ZnIn2PbCl6 (R3)

ZnIn2PbCl6 was modelled from CaIn2PbCl6 (R3) by replacing Ca by Sr, then replacing Sr by Zn.

Method
The geometry is from PBEsol (our DFT code, 420 eV cutoff) under symmetry constraints. Values from the hybrid HSE06 (our DFT code) and the machine-learned potential PET-MAD-S 1.6 follow a separate relaxation.

Computing times, on virtual CPUs of a shared AMD EPYC server
Method | k-points | One run
PBEsol (our DFT code) | 4×4×4 | 26 s on 1 CPU
TASK (GPAW) | 4×4×4 | not given
DD-RSH-CAM (our DFT code) | 2×2×2 | 51 s on 1 CPU
HSE06 (our DFT code) | 2×2×2 | 44 s on 1 CPU
PET-MAD-S 1.6 | n/a | under 1 s on 1 CPU
One run is the wall time to compute the 10-atom cell from scratch, at fixed geometry with those k-points, plus any analysis of its bands, orbitals and charges, which differs between methods. One run of DD-RSH-CAM (our DFT code) leaves out the run for its permittivity. Semilocal runs correct the energies, forces and stresses of HSE06 (our DFT code) for a coarse k-mesh, and a single run's time leaves them out.

Spin-orbit coupling is left out of the properties listed below, though the crystal holds Pb. The HSE06 k-mesh is coarse, which can put its gap about 0.05 eV off.

Structure
data_ZnIn2PbCl6
_symmetry_space_group_name_H-M 'R3'
_symmetry_Int_Tables_number 146
_cell_length_a 7.33
_cell_length_b 7.33
_cell_length_c 17.795
_cell_angle_alpha 90
_cell_angle_beta 90
_cell_angle_gamma 120
loop_
_atom_site_label
_atom_site_fract_x
_atom_site_fract_y
_atom_site_fract_z
Cl1 0.2282 0.3135 0.0715
Cl2 0.4421 0.0382 0.2477
Zn1 0 0 0.0012
In1 0 0 0.778
In2 0 0 0.2761
Pb1 0 0 0.5016

Zn has 6 Cl at 2.41 to 2.49 Å; In has 6 Cl at 3.12 to 3.25 Å; Pb has 6 Cl at 2.81 to 2.87 Å.

Stability
At 0 K, PBEsol finds no imaginary vibration at the zone centre, though HSE06 finds almost no stiffness against one strain.

Properties
Property | PBEsol | HSE06 | PET-MAD-S 1.6
Band gap (eV) | 2.40 | 3.54 | n/a
Formation energy (eV/atom) | −0.985 | −1.062 | −1.169
Volume per atom (Å³) | 27.60 | 29.29 | 28.48
Mean static permittivity | 27.8 | n/a | n/a
Bulk modulus (GPa) | 25 | n/a | n/a
Harmonic-mean electron mass (m_e) | 0.438 | 0.421 | n/a

In PBEsol the gap is indirect; the valence edge is mainly Cl p and In s; the conduction edge is mainly Pb p and Zn s. r2SCAN in our DFT code has no result, as its relaxation didn't settle in 14 steps.